Relaxed structures from a DFT study of Ca on Cu's site in Cu2O (Pn-3m)

They can include metastable forms and reference structures, such as a clean host or a free molecule. Learned potentials proposed many of the starting structures, and made any amorphous part.

A periodic cell (CaCu35O18, charge +1), relaxed in r2SCAN:
54
Lattice="0 -4.2466 -8.4931 -8.4931 0 4.2466 -4.2466 8.4931 0" pbc="T T T"
Ca -4.918 4.233 -7.766
O -3.14 0.904 -7.422
Cu -4.051 -2.207 -6.482
Cu -2.041 -0.089 -6.33
Cu -4.215 1.8 -6.204
Cu -7.013 4.233 -5.751
O -5.287 3.231 -5.632
O -5.19 -1.156 -5.454
O -9.66 3.168 -5.271
O -1.031 -1.107 -5.181
Cu -6.276 2.178 -4.431
Cu -4.287 4.21 -4.406
Cu -6.282 -2.079 -4.286
Cu -4.204 -0.067 -4.326
Cu -2.124 2.075 -4.306
Cu -2.171 -2.194 -4.201
Cu -8.403 0.128 -4.232
Cu -10.62 2.027 -4.204
Cu -8.699 4.241 -4.098
O -7.36 -3.025 -3.158
O -3.148 0.983 -3.227
O -7.278 1.193 -3.222
O -7.543 5.303 -3.111
Cu -2.136 -0.148 -2.186
Cu -4.194 2.063 -2.171
Cu -8.433 2.172 -2.158
Cu -4.326 6.26 -2.179
Cu -6.3 0.106 -2.093
Cu -6.424 4.218 -2.114
Cu -10.546 4.388 -2.108
Cu -4.306 -2.059 -2.047
Cu -8.232 -1.885 -1.996
O -5.291 3.128 -1.149
O -9.578 3.177 -1.107
O -5.362 7.287 -1.081
O -5.313 -0.963 -0.953
Cu -6.499 6.134 -0.184
Cu -2.194 2.375 -0.051
Cu -6.346 2.12 -0.024
Cu -8.558 4.219 0.036
Cu -4.221 4.154 -0.048
Cu -10.651 6.403 0.024
Cu -8.473 0.014 0.086
Cu -4.119 0.028 0.051
O -2.845 0.984 1.017
O -11.751 5.251 0.964
O -7.425 1.14 1.103
O -7.487 5.272 1.119
Cu -6.391 0.031 2.131
Cu -8.468 2.276 2.104
Cu -6.315 4.193 2.065
Cu -10.637 4.286 2.06
Cu -8.525 6.388 2.174
O -9.506 3.357 3.175

A periodic cell (CaCu35O18, charge -1), relaxed in r2SCAN:
54
Lattice="0 -4.2466 -8.4931 -8.4931 0 4.2466 -4.2466 8.4931 0" pbc="T T T"
Ca -0.032 -4.164 -8.449
O -3.18 1.104 -7.435
Cu -4.212 -2.123 -6.415
Cu -2.144 0.012 -6.379
Cu -4.22 2.05 -6.249
Cu -6.449 4.236 -6.213
O -5.256 -1.01 -5.404
O -1.122 -1.058 -5.294
O -9.558 3.232 -5.296
O -5.271 3.191 -5.266
Cu -8.493 0.006 -4.27
Cu -4.26 0.048 -4.287
Cu -2.15 -2.132 -4.221
Cu -6.22 -1.973 -4.181
Cu -10.5 2.069 -4.226
Cu -6.348 2.125 -4.238
Cu -2.142 2.086 -4.237
Cu -4.168 4.228 -4.232
Cu -8.469 4.254 -4.235
O -7.412 1.045 -3.212
O -3.244 1.082 -3.166
O -7.439 5.304 -3.145
O -7.176 -2.963 -2.988
Cu -2.233 -0.106 -2.209
Cu -4.292 6.281 -2.211
Cu -4.243 -2.103 -2.105
Cu -6.332 0.035 -2.133
Cu -8.459 2.069 -2.124
Cu -4.269 2.155 -2.093
Cu -6.384 4.245 -2.088
Cu -8.354 -1.991 -1.988
Cu -10.459 4.331 -2.008
O -5.453 7.26 -1.208
O -5.279 -1.011 -1.061
O -9.52 3.092 -1.042
O -5.313 3.209 -1.029
Cu -6.48 6.268 -0.079
Cu -8.545 0.009 -0.004
Cu -4.222 0.02 0.022
Cu -6.384 2.125 -0.01
Cu -2.258 2.253 -0.01
Cu -8.491 4.181 0.015
Cu -4.197 4.245 -0.003
Cu -10.567 6.405 -0.002
O -7.437 1.044 1.034
O -11.596 5.309 1.047
O -3.124 1.038 1.082
O -7.51 5.302 1.084
Cu -6.273 0.028 2.027
Cu -8.468 2.218 2.001
Cu -10.587 4.224 2.128
Cu -6.399 4.262 2.1
Cu -8.506 6.406 2.154
O -9.53 3.151 3.179

A periodic cell (CaCu35O18, atomic moments summing to 0.9 μB), relaxed in r2SCAN:
54
Lattice="0 -4.2466 -8.4931 -8.4931 0 4.2466 -4.2466 8.4931 0" pbc="T T T"
Ca -0.011 -4.239 -8.485
O -3.2 1.069 -7.447
Cu -4.214 -2.129 -6.407
Cu -2.142 0.022 -6.372
Cu -4.242 2.02 -6.276
Cu -6.447 4.247 -6.268
O -5.247 -1.034 -5.366
O -1.112 -1.039 -5.29
O -9.592 3.201 -5.301
O -5.281 3.196 -5.322
Cu -2.153 -2.137 -4.252
Cu -4.243 0.049 -4.276
Cu -6.342 2.135 -4.262
Cu -8.501 4.242 -4.258
Cu -4.201 4.228 -4.25
Cu -8.478 0.014 -4.243
Cu -10.534 2.036 -4.24
Cu -2.123 2.121 -4.246
Cu -6.21 -1.99 -4.142
O -7.39 1.066 -3.207
O -3.228 1.116 -3.185
O -7.443 5.286 -3.189
O -7.223 -2.987 -3.003
Cu -4.35 6.233 -2.25
Cu -2.265 -0.114 -2.235
Cu -6.33 0.034 -2.125
Cu -8.453 2.094 -2.137
Cu -4.282 2.155 -2.109
Cu -6.4 4.215 -2.128
Cu -8.487 6.367 -2.129
Cu -8.365 -1.987 -1.995
Cu -10.461 4.353 -2.018
O -5.501 7.229 -1.247
O -5.283 -1.041 -1.069
O -9.507 3.126 -1.056
O -5.343 3.187 -1.041
Cu -6.521 6.234 -0.111
Cu -8.53 0.021 0.002
Cu -4.231 0.004 0.004
Cu -6.39 2.117 0.012
Cu -2.209 2.218 -0.008
Cu -8.492 4.199 0.028
Cu -4.253 4.234 -0.005
Cu -10.572 6.385 -0.002
O -11.611 5.284 1.037
O -3.147 1.048 1.053
O -7.45 1.055 1.069
O -7.49 5.287 1.115
Cu -6.295 0.003 2.024
Cu -8.489 2.227 2.026
Cu -10.588 4.223 2.125
Cu -6.371 4.248 2.122
Cu -8.523 6.383 2.158
O -9.532 3.175 3.202

A periodic cell (CaCu35O18, charge +1), relaxed in r2SCAN:
54
Lattice="0 -4.2466 -8.4931 -8.4931 0 4.2466 -4.2466 8.4931 0" pbc="T T T"
Ca -4.581 3.9 -7.752
O -3.239 1.236 -7.493
Cu -4.132 -2.162 -6.458
Cu -6.3 -0.021 -6.373
Cu -2.161 0.131 -6.446
Cu -4.209 1.646 -5.888
Cu -6.829 4.317 -5.896
O -5.232 3.266 -5.584
O -5.219 -1.133 -5.369
O -1.151 -0.969 -5.349
O -9.53 3.252 -5.338
Cu -6.25 2.232 -4.406
Cu -4.247 4.246 -4.354
Cu -2.143 -2.109 -4.274
Cu -10.499 2.127 -4.266
Cu -2.14 2.069 -4.277
Cu -6.288 -2.062 -4.201
Cu -4.226 -0.107 -4.192
Cu -8.385 0.133 -4.239
Cu -8.54 4.285 -4.163
O -3.17 1.013 -3.166
O -7.272 1.222 -3.243
O -7.339 -3.028 -3.073
O -7.413 5.33 -3.136
Cu -2.135 -0.131 -2.179
Cu -8.415 2.188 -2.166
Cu -4.311 6.282 -2.195
Cu -4.254 -2.081 -2.101
Cu -8.364 -1.875 -2.064
Cu -6.319 0.103 -2.122
Cu -4.196 2.094 -2.097
Cu -6.338 4.236 -2.102
Cu -10.447 4.434 -2.048
O -9.557 3.145 -1.076
O -5.265 3.162 -1.055
O -5.379 7.285 -1.107
O -5.328 -1.012 -1.033
Cu -6.549 6.154 -0.225
Cu -8.549 0.042 -0.011
Cu -4.205 0.033 -0.001
Cu -6.351 2.111 0.003
Cu -2.105 2.28 -0.013
Cu -4.215 4.289 -0.033
Cu -10.652 6.39 -0.009
Cu -8.523 4.173 0.053
O -3.002 1.031 0.991
O -11.69 5.259 1.015
O -7.467 1.087 1.062
O -7.45 5.251 1.104
Cu -6.354 0.034 2.069
Cu -8.466 2.222 2.111
Cu -10.586 4.279 2.112
Cu -8.455 6.411 2.122
O -9.471 3.307 3.21

A periodic cell (CaCu79O40, charge +1), relaxed in r2SCAN:
120
Lattice="4.2466 8.4931 8.4931 8.4931 -4.2466 8.4931 4.2466 8.4931 -8.4931" pbc="T T T"
Cu 6.338 6.335 -4.307
Cu 6.316 10.625 -4.211
O 5.33 5.251 -3.212
O 5.204 9.516 -3.229
Cu 2.172 4.342 -2.2
Cu 4.28 6.368 -2.189
Cu 6.32 8.479 -2.191
Cu 6.396 4.26 -2.088
Cu 8.527 6.376 -2.148
Cu 8.43 10.594 -2.145
O 3.198 3.254 -1.123
O 7.426 7.451 -1.136
O 7.37 11.648 -1.075
Cu 6.365 6.409 -0.053
Cu 10.494 6.638 -0.059
Cu 2.163 2.223 -0.006
Cu 4.256 4.299 -0.044
Cu 8.616 4.267 0.038
Cu 4.264 8.52 -0.018
Cu 8.512 8.468 -0.048
Cu 6.337 10.588 0.021
Cu 8.495 12.65 -0.016
Cu 6.346 2.185 0.056
Ca 12.048 4.238 0.721
O 9.884 5.22 1.01
O 5.311 5.36 1.026
O 9.602 9.495 1.029
O 5.289 1.086 1.08
O 1.103 1.216 1.085
O 5.294 9.542 1.118
O 9.603 13.654 1.06
Cu 8.683 6.285 1.988
Cu 2.2 0.15 2.104
Cu 6.323 4.282 2.114
Cu 4.261 6.394 2.129
Cu 6.426 8.441 2.07
Cu 10.631 8.444 2.14
Cu 8.508 10.529 2.087
Cu 6.374 12.732 2.11
Cu 4.24 2.145 2.167
Cu 8.444 2.174 2.195
Cu 2.176 4.289 2.178
Cu 10.677 12.636 2.151
Cu 12.972 6.607 2.251
Cu 8.533 14.551 2.287
Cu 9.976 4.24 2.755
O 11.718 3.254 2.865
O 7.529 7.309 3.025
O 3.13 -1.073 3.123
O 7.461 11.637 3.12
O 7.335 3.229 3.237
O 3.188 3.194 3.263
O 11.637 7.387 3.267
O 11.701 11.6 3.271
Cu 10.724 2.197 4.063
Cu 12.682 4.228 4.124
Cu 4.198 -0.037 4.207
Cu 8.548 0.084 4.245
Cu 6.418 6.369 4.167
Cu 8.478 8.411 4.168
Cu 6.381 10.626 4.212
Cu 8.515 12.688 4.207
Cu 6.282 2.126 4.261
Cu 4.252 4.284 4.296
Cu 10.536 6.31 4.291
Cu 12.671 8.481 4.333
Cu 10.595 10.541 4.293
Cu 12.758 12.722 4.277
Cu 8.293 4.279 4.419
O 9.659 1.203 5.211
O 5.235 1.027 5.291
O 5.362 5.362 5.3
O 9.47 9.48 5.297
O 5.302 9.612 5.302
O 13.747 9.589 5.333
O 13.845 13.808 5.292
O 9.441 5.33 5.416
Cu 8.528 -1.992 6.32
Cu 6.385 0.047 6.332
Cu 8.559 2.183 6.33
Cu 4.238 6.368 6.349
Cu 8.46 10.608 6.341
Cu 14.845 12.631 6.295
Cu 6.384 4.272 6.386
Cu 10.592 4.278 6.399
Cu 12.682 6.349 6.362
Cu 8.391 6.431 6.445
Cu 6.349 8.546 6.364
Cu 10.568 8.478 6.385
Cu 14.8 8.481 6.366
Cu 12.7 10.643 6.435
O 7.496 -0.939 7.416
O 7.452 3.179 7.422
O 11.738 3.216 7.364
O 11.66 7.44 7.441
O 15.841 11.565 7.411
O 7.321 7.489 7.502
O 11.692 11.743 7.53
Cu 14.708 10.397 8.294
Cu 8.571 0.099 8.494
Cu 6.416 2.088 8.48
Cu 10.691 2.174 8.47
Cu 8.507 4.226 8.514
Cu 6.384 6.288 8.527
Cu 10.618 6.365 8.512
Cu 8.427 8.545 8.528
Cu 12.677 8.491 8.559
O 9.653 1.126 9.574
O 9.573 5.288 9.575
O 13.731 9.565 9.626
Cu 10.639 4.241 10.649
Cu 8.477 6.358 10.594
Cu 10.616 8.529 10.632
Cu 8.548 2.121 10.658
Cu 12.742 6.402 10.653
O 11.696 3.177 11.716
O 11.704 7.504 11.707
Cu 12.748 4.275 12.749
Cu 10.655 6.395 12.734
Cu 10.607 2.123 12.766

A periodic cell (CaCu35O18, charge +1), relaxed in r2SCAN:
54
Lattice="0 -4.2466 -8.4931 -8.4931 0 4.2466 -4.2466 8.4931 0" pbc="T T T"
Ca -0.01 -4.24 -8.488
O -3.197 1.07 -7.45
Cu -4.203 -2.124 -6.402
Cu -2.139 0.027 -6.369
Cu -4.241 2.026 -6.289
Cu -6.438 4.248 -6.276
O -5.253 -1.04 -5.364
O -1.111 -1.035 -5.289
O -9.601 3.197 -5.302
O -5.282 3.193 -5.333
Cu -2.155 -2.142 -4.26
Cu -4.24 0.039 -4.276
Cu -6.342 2.132 -4.27
Cu -8.512 4.24 -4.255
Cu -4.207 4.229 -4.255
Cu -8.471 0.011 -4.244
Cu -10.547 2.047 -4.239
Cu -2.121 2.121 -4.245
Cu -6.205 -1.988 -4.128
O -7.39 1.069 -3.208
O -3.226 1.115 -3.187
O -7.446 5.281 -3.196
O -7.227 -2.989 -3
Cu -4.368 6.221 -2.264
Cu -2.276 -0.132 -2.247
Cu -6.33 0.04 -2.117
Cu -8.454 2.096 -2.135
Cu -4.279 2.154 -2.109
Cu -6.4 4.206 -2.136
Cu -8.486 6.366 -2.128
Cu -8.359 -1.978 -1.99
Cu -10.452 4.369 -2.006
O -5.498 7.23 -1.252
O -5.279 -1.036 -1.062
O -9.508 3.128 -1.054
O -5.342 3.184 -1.04
Cu -6.526 6.229 -0.128
Cu -8.524 0.021 0.006
Cu -4.22 0.007 0.003
Cu -6.387 2.119 0.021
Cu -2.197 2.209 -0.007
Cu -8.493 4.21 0.027
Cu -4.261 4.238 -0.002
Cu -10.572 6.388 0.003
O -11.613 5.28 1.036
O -7.449 1.059 1.081
O -3.137 1.052 1.055
O -7.484 5.293 1.114
Cu -6.303 0.004 2.035
Cu -8.488 2.222 2.042
Cu -10.591 4.22 2.124
Cu -6.37 4.248 2.122
Cu -8.533 6.378 2.152
O -9.534 3.175 3.207

A periodic cell (CaCu35O18, charge +1), relaxed in HSE06:
54
Lattice="0 -4.2466 -8.4931 -8.4931 0 4.2466 -4.2466 8.4931 0" pbc="T T T"
Ca -4.931 4.243 -7.759
O -3.124 0.894 -7.438
Cu -4.075 -2.18 -6.486
Cu -2.035 -0.083 -6.328
Cu -4.192 1.855 -6.286
Cu -6.978 4.226 -5.781
O -5.265 3.221 -5.604
O -5.202 -1.141 -5.435
O -9.638 3.17 -5.273
O -1.027 -1.096 -5.178
Cu -6.247 2.162 -4.404
Cu -4.272 4.227 -4.393
Cu -6.3 -2.084 -4.283
Cu -4.208 -0.066 -4.308
Cu -2.115 2.08 -4.286
Cu -2.162 -2.172 -4.192
Cu -8.393 0.106 -4.248
Cu -10.627 2.04 -4.22
Cu -8.678 4.236 -4.118
O -7.372 -3.048 -3.15
O -3.161 0.999 -3.221
O -7.285 1.172 -3.226
O -7.532 5.295 -3.14
Cu -2.134 -0.112 -2.167
Cu -8.435 2.148 -2.151
Cu -4.213 2.087 -2.18
Cu -4.298 -2.082 -2.065
Cu -6.299 0.09 -2.098
Cu -6.409 4.215 -2.145
Cu -10.572 4.346 -2.108
Cu -4.316 6.3 -2.148
Cu -8.286 -1.926 -2.01
O -5.301 3.141 -1.141
O -9.571 3.164 -1.107
O -5.377 7.31 -1.057
O -5.304 -0.982 -0.971
Cu -2.15 2.337 -0.058
Cu -4.229 4.164 -0.051
Cu -6.493 6.168 -0.131
Cu -4.128 0.032 0.03
Cu -6.349 2.122 -0.017
Cu -8.546 4.213 0.014
Cu -10.641 6.404 0.028
Cu -8.471 0.025 0.087
O -2.881 1.004 1.012
O -11.754 5.279 0.985
O -7.419 1.133 1.111
O -7.495 5.263 1.114
Cu -6.397 0.026 2.149
Cu -8.478 2.23 2.133
Cu -6.333 4.196 2.083
Cu -10.641 4.291 2.058
Cu -8.544 6.366 2.159
O -9.51 3.348 3.163

A periodic cell (CaCu35O18, net moment 1 μB), relaxed in HSE06:
54
Lattice="0 -4.2466 -8.4931 -8.4931 0 4.2466 -4.2466 8.4931 0" pbc="T T T"
Ca -4.916 4.238 -7.762
O -3.113 0.785 -7.421
Cu -4.036 -2.215 -6.469
Cu -2.003 -0.143 -6.301
Cu -4.157 1.831 -6.326
Cu -6.991 4.212 -5.776
O -5.209 3.193 -5.661
O -5.198 -1.131 -5.461
O -9.739 3.137 -5.235
O -0.994 -1.12 -5.131
Cu -6.267 2.181 -4.433
Cu -4.274 4.217 -4.428
Cu -6.293 -2.072 -4.305
Cu -4.212 -0.065 -4.321
Cu -2.115 2.076 -4.295
Cu -2.185 -2.199 -4.179
Cu -8.374 0.13 -4.245
Cu -10.697 1.993 -4.202
Cu -8.699 4.236 -4.114
O -7.369 -3.029 -3.169
O -3.157 0.99 -3.231
O -7.271 1.173 -3.206
O -7.586 5.338 -3.068
Cu -2.126 -0.107 -2.162
Cu -4.215 2.085 -2.206
Cu -8.435 2.154 -2.153
Cu -6.302 0.096 -2.074
Cu -6.44 4.229 -2.143
Cu -10.578 4.351 -2.124
Cu -4.317 6.295 -2.143
Cu -4.323 -2.043 -1.997
Cu -8.271 -1.923 -2.006
O -5.311 3.138 -1.178
O -9.579 3.169 -1.113
O -5.371 7.311 -1.054
O -5.327 -0.946 -0.91
Cu -2.083 2.341 -0.114
Cu -4.229 4.109 -0.06
Cu -6.493 6.164 -0.131
Cu -6.343 2.135 -0.028
Cu -8.552 4.216 0.011
Cu -8.461 0.035 0.107
Cu -4.097 0.047 0.051
Cu -10.657 6.412 0.057
O -2.804 1.03 0.955
O -11.782 5.269 0.973
O -7.409 1.155 1.108
O -7.515 5.27 1.115
Cu -10.645 4.312 2.041
Cu -8.463 2.262 2.117
Cu -6.337 4.212 2.075
Cu -6.435 0.021 2.17
Cu -8.557 6.394 2.188
O -9.479 3.406 3.13

A periodic cell (CaCu35O18, charge -1), relaxed in HSE06:
54
Lattice="0 -4.2466 -8.4931 -8.4931 0 4.2466 -4.2466 8.4931 0" pbc="T T T"
Ca -0.032 -4.173 -8.459
O -3.174 1.086 -7.426
Cu -4.219 -2.118 -6.402
Cu -2.137 0.002 -6.375
Cu -4.221 2.085 -6.286
Cu -6.431 4.223 -6.238
O -5.249 -1.003 -5.387
O -1.119 -1.058 -5.28
O -9.538 3.221 -5.308
O -5.276 3.182 -5.238
Cu -8.49 -0.004 -4.261
Cu -4.249 0.046 -4.279
Cu -2.149 -2.136 -4.224
Cu -6.245 -2.006 -4.218
Cu -10.53 2.09 -4.236
Cu -6.358 2.124 -4.214
Cu -2.132 2.104 -4.233
Cu -4.18 4.242 -4.223
Cu -8.473 4.251 -4.231
O -7.424 1.042 -3.195
O -3.235 1.091 -3.178
O -7.437 5.303 -3.149
O -7.201 -2.973 -3
Cu -2.209 -0.066 -2.197
Cu -4.261 6.309 -2.193
Cu -4.238 -2.108 -2.109
Cu -6.347 0.021 -2.127
Cu -8.467 2.084 -2.119
Cu -4.259 2.154 -2.107
Cu -6.376 4.247 -2.102
Cu -8.4 -2.021 -2.008
Cu -10.504 4.295 -2.031
O -5.455 7.265 -1.208
O -5.28 -1.02 -1.067
O -9.516 3.111 -1.04
O -5.304 3.213 -1.047
Cu -8.53 0.005 -0.005
Cu -4.221 0.013 0.014
Cu -6.367 2.126 -0.027
Cu -2.24 2.238 -0.001
Cu -8.494 4.193 0.017
Cu -4.215 4.258 0.002
Cu -6.456 6.285 -0.039
Cu -10.565 6.404 -0.004
O -7.424 1.056 1.011
O -11.598 5.318 1.043
O -3.146 1.039 1.09
O -7.498 5.285 1.087
Cu -6.296 0.026 2.048
Cu -8.47 2.182 2.035
Cu -10.585 4.246 2.129
Cu -6.38 4.263 2.102
Cu -8.491 6.387 2.15
O -9.536 3.168 3.171

A periodic cell (CaCu35O18, net moment 1 μB), relaxed in HSE06:
54
Lattice="0 -4.2466 -8.4931 -8.4931 0 4.2466 -4.2466 8.4931 0" pbc="T T T"
Ca -0.006 -4.241 -8.488
O -3.187 1.059 -7.441
Cu -4.226 -2.123 -6.396
Cu -2.133 0.006 -6.374
Cu -4.239 2.062 -6.314
Cu -6.425 4.239 -6.296
O -5.252 -1.025 -5.359
O -1.105 -1.044 -5.283
O -9.572 3.199 -5.311
O -5.288 3.188 -5.307
Cu -4.242 0.045 -4.275
Cu -4.206 4.236 -4.257
Cu -2.147 -2.138 -4.249
Cu -6.245 -2.012 -4.18
Cu -8.484 0.011 -4.245
Cu -10.558 2.068 -4.246
Cu -6.352 2.134 -4.248
Cu -8.496 4.241 -4.25
O -7.402 1.061 -3.199
O -3.224 1.113 -3.195
O -7.441 5.291 -3.185
O -7.236 -2.999 -3.014
Cu -2.236 -0.077 -2.219
Cu -4.315 6.266 -2.225
Cu -4.242 -2.123 -2.127
Cu -6.345 0.021 -2.123
Cu -8.459 2.097 -2.129
Cu -4.272 2.149 -2.119
Cu -6.385 4.228 -2.129
Cu -8.406 -2.017 -2.022
Cu -10.494 4.319 -2.032
O -5.491 7.244 -1.236
O -5.29 -1.045 -1.069
O -9.508 3.13 -1.051
O -5.329 3.189 -1.052
Cu -6.487 6.258 -0.073
Cu -8.523 0.013 0.007
Cu -4.238 0.005 -0.001
Cu -10.613 2.122 0
Cu -6.38 2.116 -0.003
Cu -2.183 2.184 -0.001
Cu -8.492 4.202 0.026
Cu -4.247 4.237 -0.004
Cu -10.581 6.385 -0.003
O -11.621 5.29 1.033
O -3.166 1.049 1.062
O -7.443 1.064 1.057
O -7.484 5.278 1.107
Cu -6.317 0.009 2.053
Cu -8.493 2.186 2.067
Cu -10.596 4.24 2.127
Cu -6.368 4.25 2.121
Cu -8.511 6.373 2.146
O -9.544 3.186 3.197

A periodic cell (CaCu35O18, charge +1), relaxed in DD-RSH-CAM:
54
Lattice="0 -4.2466 -8.4931 -8.4931 0 4.2466 -4.2466 8.4931 0" pbc="T T T"
Ca -4.953 4.243 -7.742
O -3.116 0.896 -7.45
Cu -4.083 -2.17 -6.488
Cu -2.037 -0.079 -6.332
Cu -4.18 1.871 -6.308
Cu -6.977 4.227 -5.777
O -5.253 3.223 -5.594
O -5.211 -1.144 -5.421
O -9.616 3.176 -5.274
O -1.029 -1.085 -5.18
Cu -6.236 2.157 -4.398
Cu -4.26 4.234 -4.383
Cu -6.318 -2.098 -4.281
Cu -4.208 -0.068 -4.307
Cu -8.394 0.102 -4.262
Cu -2.156 -2.157 -4.184
Cu -10.625 2.049 -4.232
Cu -8.668 4.238 -4.116
O -3.164 1.004 -3.227
O -7.289 1.165 -3.234
O -7.394 -3.065 -3.145
O -7.52 5.292 -3.147
Cu -2.134 -0.094 -2.16
Cu -8.433 2.142 -2.156
Cu -4.219 2.088 -2.184
Cu -4.296 -2.089 -2.072
Cu -6.3 0.087 -2.107
Cu -6.402 4.208 -2.147
Cu -10.584 4.33 -2.111
Cu -4.311 6.319 -2.133
Cu -8.309 -1.941 -2.011
O -5.299 3.138 -1.132
O -9.568 3.161 -1.112
O -5.303 -0.986 -0.982
O -5.385 7.325 -1.043
Cu -2.135 2.324 -0.067
Cu -4.227 4.166 -0.053
Cu -6.487 6.178 -0.112
Cu -4.129 0.03 0.019
Cu -10.606 2.084 -0.039
Cu -6.35 2.117 -0.012
Cu -8.542 4.206 0.01
Cu -10.639 6.41 0.029
Cu -8.475 0.031 0.087
O -2.889 1.009 1.008
O -11.754 5.297 0.997
O -7.417 1.126 1.114
O -7.492 5.253 1.11
Cu -8.48 2.215 2.136
Cu -6.338 4.187 2.088
Cu -10.638 4.299 2.056
Cu -6.399 0.025 2.162
Cu -8.545 6.354 2.152
O -9.51 3.344 3.151

A periodic cell (CaCu35O18, net moment 1 μB), relaxed in DD-RSH-CAM:
54
Lattice="0 -4.2466 -8.4931 -8.4931 0 4.2466 -4.2466 8.4931 0" pbc="T T T"
Ca -4.927 4.238 -7.755
O -3.095 0.782 -7.447
Cu -4.046 -2.199 -6.473
Cu -4.134 1.837 -6.355
Cu -2.016 -0.139 -6.301
Cu -6.965 4.217 -5.778
O -5.176 3.192 -5.672
O -5.217 -1.121 -5.446
O -9.713 3.157 -5.225
O -1.01 -1.111 -5.13
Cu -6.241 2.167 -4.432
Cu -4.253 4.216 -4.426
Cu -6.322 -2.08 -4.304
Cu -4.215 -0.059 -4.323
Cu -8.379 0.12 -4.256
Cu -2.112 2.074 -4.291
Cu -2.193 -2.178 -4.161
Cu -10.677 2.005 -4.206
Cu -8.668 4.246 -4.125
O -7.39 -3.04 -3.155
O -3.166 0.997 -3.231
O -7.276 1.158 -3.211
O -7.588 5.337 -3.064
Cu -2.123 -0.089 -2.16
Cu -4.229 2.087 -2.209
Cu -6.303 0.09 -2.081
Cu -8.436 2.135 -2.149
Cu -6.441 4.219 -2.14
Cu -10.584 4.332 -2.127
Cu -4.312 6.31 -2.132
Cu -4.335 -2.046 -2.004
Cu -8.305 -1.939 -2.002
O -5.314 3.134 -1.163
O -9.572 3.161 -1.109
O -5.373 7.324 -1.047
O -5.325 -0.947 -0.918
Cu -2.068 2.328 -0.122
Cu -4.228 4.109 -0.06
Cu -6.488 6.173 -0.119
Cu -4.089 0.049 0.034
Cu -6.35 2.132 -0.018
Cu -8.546 4.207 0.012
Cu -8.478 0.04 0.11
Cu -10.656 6.42 0.059
O -2.801 1.028 0.945
O -11.783 5.285 0.98
O -7.413 1.144 1.111
O -7.518 5.268 1.114
Cu -10.642 4.317 2.033
Cu -8.468 2.244 2.119
Cu -6.347 4.212 2.078
Cu -6.441 0.027 2.191
Cu -8.562 6.388 2.185
O -9.48 3.395 3.114

A periodic cell (CaCu35O18, charge -1), relaxed in DD-RSH-CAM:
54
Lattice="0 -4.2466 -8.4931 -8.4931 0 4.2466 -4.2466 8.4931 0" pbc="T T T"
Ca -0.035 -4.173 -8.46
O -3.173 1.082 -7.428
Cu -4.221 -2.116 -6.397
Cu -2.135 0.004 -6.368
Cu -4.223 2.089 -6.302
Cu -6.418 4.23 -6.255
O -5.253 -1.005 -5.382
O -1.112 -1.05 -5.271
O -9.535 3.219 -5.308
O -5.275 3.18 -5.254
Cu -8.483 -0.004 -4.258
Cu -4.249 0.044 -4.278
Cu -2.148 -2.133 -4.223
Cu -6.246 -2.009 -4.21
Cu -10.543 2.1 -4.238
Cu -6.353 2.124 -4.22
Cu -2.129 2.105 -4.234
Cu -4.186 4.241 -4.231
Cu -8.478 4.253 -4.228
O -7.419 1.046 -3.193
O -3.237 1.092 -3.183
O -7.438 5.304 -3.149
O -7.213 -2.983 -3.003
Cu -2.213 -0.062 -2.195
Cu -4.263 6.307 -2.194
Cu -4.239 -2.109 -2.11
Cu -6.345 0.02 -2.125
Cu -8.464 2.085 -2.118
Cu -4.262 2.152 -2.112
Cu -6.375 4.246 -2.105
Cu -8.406 -2.021 -2.01
Cu -10.5 4.294 -2.033
O -5.45 7.271 -1.206
O -5.28 -1.025 -1.067
O -9.511 3.113 -1.038
O -5.303 3.211 -1.049
Cu -8.525 0.011 0.004
Cu -4.221 0.011 0.011
Cu -6.364 2.127 -0.02
Cu -2.218 2.222 0.001
Cu -8.494 4.198 0.018
Cu -4.226 4.262 0.003
Cu -6.457 6.286 -0.044
Cu -10.567 6.399 -0.004
O -7.424 1.06 1.025
O -11.606 5.312 1.039
O -3.153 1.042 1.089
O -7.495 5.284 1.087
Cu -8.474 2.176 2.048
Cu -6.306 0.022 2.062
Cu -10.582 4.248 2.122
Cu -6.376 4.263 2.103
Cu -8.493 6.383 2.146
O -9.534 3.174 3.173

A periodic cell (CaCu35O18, net moment 1 μB), relaxed in DD-RSH-CAM:
54
Lattice="0 -4.2466 -8.4931 -8.4931 0 4.2466 -4.2466 8.4931 0" pbc="T T T"
Ca -0.003 -4.242 -8.489
O -3.181 1.061 -7.438
Cu -4.226 -2.116 -6.392
Cu -2.128 0.009 -6.365
Cu -4.24 2.078 -6.334
Cu -6.401 4.241 -6.322
O -5.253 -1.021 -5.355
O -1.097 -1.036 -5.273
O -9.572 3.193 -5.314
O -5.298 3.179 -5.313
Cu -4.243 0.048 -4.274
Cu -8.498 4.241 -4.251
Cu -4.212 4.228 -4.265
Cu -2.144 -2.133 -4.245
Cu -6.249 -2.015 -4.184
Cu -8.482 0.007 -4.248
Cu -10.582 2.092 -4.247
Cu -6.356 2.126 -4.248
O -7.404 1.058 -3.196
O -3.226 1.113 -3.197
O -7.442 5.293 -3.187
O -7.239 -3.002 -3.015
Cu -2.235 -0.07 -2.214
Cu -4.31 6.268 -2.223
Cu -4.242 -2.123 -2.127
Cu -6.344 0.018 -2.121
Cu -8.457 2.097 -2.126
Cu -4.274 2.15 -2.122
Cu -6.386 4.23 -2.132
Cu -8.413 -2.019 -2.025
Cu -10.496 4.313 -2.036
O -5.489 7.247 -1.235
O -5.288 -1.047 -1.067
O -5.327 3.192 -1.054
O -9.507 3.13 -1.049
Cu -6.484 6.262 -0.069
Cu -8.517 0.02 0.016
Cu -4.236 0.006 0
Cu -10.613 2.122 0
Cu -6.375 2.124 -0.002
Cu -2.158 2.16 0
Cu -8.491 4.2 0.025
Cu -4.249 4.241 0
Cu -10.584 6.379 -0.006
O -11.63 5.282 1.023
O -7.433 1.071 1.062
O -3.166 1.054 1.066
O -7.483 5.272 1.104
Cu -6.339 0.007 2.078
Cu -8.492 2.17 2.087
Cu -10.601 4.237 2.117
Cu -6.368 4.249 2.121
Cu -8.511 6.366 2.143
O -9.551 3.184 3.192
